Relaxed structures: BaBrI

In BaBrI, a fraction x of the Ba atoms was replaced by Pb. Every composition used one cell of 9 atoms with 3 of these sites, and the atoms and the lattice relaxed.

BaBrI (P-62m), relaxed in PBEsol (VASP):
{"group": "P-62m", "cell": {"a": 8.574, "c": 5.023}, "sites": [["Ba", "1a", 0, 0, 0], ["Ba", "2d", "1/3", "2/3", 0.5], ["Br", "3g", 0, 0.7472, 0.5], ["I", "3f", 0, 0.4123, 0]]}

BaBrI (P-62m), relaxed in r2SCAN (VASP):
{"group": "P-62m", "cell": {"a": 8.741, "c": 5.128}, "sites": [["Ba", "1a", 0, 0, 0], ["Ba", "2d", "1/3", "2/3", 0.5], ["Br", "3g", 0, 0.7469, 0.5], ["I", "3f", 0, 0.4119, 0]]}

BaBrI (P-62m), relaxed in r2SCAN-L (VASP):
{"group": "P-62m", "cell": {"a": 8.706, "c": 5.098}, "sites": [["Ba", "1a", 0, 0, 0], ["Ba", "2d", "1/3", "2/3", 0.5], ["Br", "3g", 0, 0.7468, 0.5], ["I", "3f", 0, 0.4118, 0]]}

BaBrI (P-62m), relaxed in HSE06 (VASP):
{"group": "P-62m", "cell": {"a": 8.732, "c": 5.135}, "sites": [["Ba", "1a", 0, 0, 0], ["Ba", "2d", "1/3", "2/3", 0.5], ["Br", "3g", 0, 0.7461, 0.5], ["I", "3f", 0, 0.4114, 0]]}

BaBrI (P-62m), relaxed in AM05 (SIESTA):
{"group": "P-62m", "cell": {"a": 8.647, "c": 5.116}, "sites": [["Ba", "1a", 0, 0, 0], ["Ba", "2d", "1/3", "2/3", 0.5], ["Br", "3g", 0, 0.7473, 0.5], ["I", "3f", 0, 0.4122, 0]]}

Ba2PbBr3I3 (P-62m), unstable to distortion according to a learned potential, relaxed in r2SCAN (VASP):
{"group": "P-62m", "cell": {"a": 8.634, "c": 5.004}, "sites": [["Ba", "2d", "1/3", "2/3", 0.5], ["Br", "3g", 0, 0.7527, 0.5], ["I", "3f", 0, 0.401, 0], ["Pb", "1a", 0, 0, 0]]}

Ba2PbBr3I3 (P-62m), unstable to distortion according to a learned potential, relaxed in r2SCAN-L (VASP):
{"group": "P-62m", "cell": {"a": 8.614, "c": 4.983}, "sites": [["Ba", "2d", "1/3", "2/3", 0.5], ["Br", "3g", 0, 0.7524, 0.5], ["I", "3f", 0, 0.4021, 0], ["Pb", "1a", 0, 0, 0]]}

Ba2PbBr3I3 (P-62m), unstable to distortion according to a learned potential, relaxed in AM05 (SIESTA):
{"group": "P-62m", "cell": {"a": 8.548, "c": 4.987}, "sites": [["Ba", "2d", "1/3", "2/3", 0.5], ["Br", "3g", 0, 0.7528, 0.5], ["I", "3f", 0, 0.4008, 0], ["Pb", "1a", 0, 0, 0]]}

BaPb2Br3I3 (P-6), unstable to distortion according to a learned potential, relaxed in r2SCAN (VASP):
{"group": "P-6", "cell": {"a": 8.511, "c": 4.918}, "sites": [["Ba", "1f", "2/3", "1/3", 0.5], ["Br", "3k", 0.0037, 0.7518, 0.5], ["I", "3j", 0.0137, 0.4118, 0], ["Pb", "1a", 0, 0, 0], ["Pb", "1d", "1/3", "2/3", 0.5]]}

BaPb2Br3I3 (P-6), unstable to distortion according to a learned potential, relaxed in HSE06 (VASP):
{"group": "P-6", "cell": {"a": 8.501, "c": 4.906}, "sites": [["Ba", "1f", "2/3", "1/3", 0.5], ["Br", "3k", 0.003, 0.7508, 0.5], ["I", "3j", 0.0149, 0.4117, 0], ["Pb", "1a", 0, 0, 0], ["Pb", "1d", "1/3", "2/3", 0.5]]}

PbBrI (P-62m), unstable to distortion according to a learned potential, relaxed in PBEsol (VASP):
{"group": "P-62m", "cell": {"a": 8.258, "c": 4.724}, "sites": [["Br", "3g", 0, 0.7471, 0.5], ["I", "3f", 0, 0.408, 0], ["Pb", "1a", 0, 0, 0], ["Pb", "2d", "1/3", "2/3", 0.5]]}

PbBrI (P-62m), unstable to distortion according to a learned potential, relaxed in r2SCAN (VASP):
{"group": "P-62m", "cell": {"a": 8.378, "c": 4.847}, "sites": [["Br", "3g", 0, 0.7466, 0.5], ["I", "3f", 0, 0.4075, 0], ["Pb", "1a", 0, 0, 0], ["Pb", "2d", "1/3", "2/3", 0.5]]}

PbBrI (P-62m), unstable to distortion according to a learned potential, relaxed in r2SCAN-L (VASP):
{"group": "P-62m", "cell": {"a": 8.375, "c": 4.85}, "sites": [["Br", "3g", 0, 0.7464, 0.5], ["I", "3f", 0, 0.4077, 0], ["Pb", "1a", 0, 0, 0], ["Pb", "2d", "1/3", "2/3", 0.5]]}

PbBrI (P-62m), unstable to distortion according to a learned potential, relaxed in HSE06 (VASP):
{"group": "P-62m", "cell": {"a": 8.361, "c": 4.834}, "sites": [["Br", "3g", 0, 0.746, 0.5], ["I", "3f", 0, 0.4071, 0], ["Pb", "1a", 0, 0, 0], ["Pb", "2d", "1/3", "2/3", 0.5]]}

PbBrI (P-62m), unstable to distortion according to a learned potential, relaxed in AM05 (SIESTA):
{"group": "P-62m", "cell": {"a": 8.317, "c": 4.818}, "sites": [["Br", "3g", 0, 0.7472, 0.5], ["I", "3f", 0, 0.4075, 0], ["Pb", "1a", 0, 0, 0], ["Pb", "2d", "1/3", "2/3", 0.5]]}
